Crystal record: InAlS2 (R-3m)

InAlS2 was modelled from InAlTe2 (I4/mcm; itself a constructed crystal) by relaxing it anew from a structure of space group R-3m, then replacing Te by S.

VASP relaxed the cell in r2SCAN, with PBE PAW potentials (Al, S, In_d), a 450 eV cutoff, Gaussian smearing of 0.1 eV. That geometry also served for RPA@r2SCAN (VASP). A copy was also relaxed with PBEsol (VASP).

Computing times, on virtual CPUs of a shared Intel Xeon server
Method | k-points | One run
r2SCAN (VASP) | 11×11×11 | 2.4 min on 1 CPU
PBEsol (VASP) | 11×11×11 | 51 s on 1 CPU
HSE06 (VASP) | 10×10×10 | 10 min on 16 CPUs
RPA@r2SCAN (VASP) | n/a | 54 min on 8 CPUs
One run is the wall time to compute the 4-atom cell from scratch, at fixed geometry with those k-points, plus any analysis of its bands, orbitals and charges, which differs between methods. HSE06 (VASP) takes its exact exchange from every second k-point along each axis. The RPA's time for a cell covers about twenty starts of its program, on the primitive cell and several k-meshes, which count as one run.

A machine-learned potential finds that this structure, once disturbed, distorts and gains at least 28 meV per atom. The formation energy's elemental references include the S8 molecule. The RPA's numerical error is about 5 meV per atom in a crystal with a clear gap and 15 in one without, or at times three times that, so it doesn't resolve smaller differences. The density of states is a broadened average over interpolated bands, and can be 20% or more from the value at the Fermi level itself.

The crystal is trigonal, R-3m (No. 166, hexagonal axes), with a = 3.543 Å, c = 22.513 Å. Its sites are Al 3b (0, 0, 1/2); In 3a (0, 0, 0); S 6c (0, 0, 0.2250).

At 0 K, PBEsol finds no imaginary vibration at the zone centre, though the machine-learned potential SevenNet-0 finds it unstable, with imaginary vibration at the zone centre (down to 68i cm⁻¹).

Property | Method and value
Formation energy (eV/atom) | r2SCAN gives −0.868, PBEsol gives −0.776, RPA@r2SCAN gives −1.024
Volume per atom (Å³) | r2SCAN gives 20.40, PBEsol gives 19.83
Bulk modulus (GPa) | r2SCAN gives 63, PBEsol gives 63
Density of states at E_F (states/eV per atom) | r2SCAN gives 0.06, PBEsol gives 0.10
Shear modulus (GPa) | r2SCAN gives 25, PBEsol gives 26

It has no band gap in r2SCAN, and the states at the Fermi level are mainly S p and In p. It has none in HSE06 either.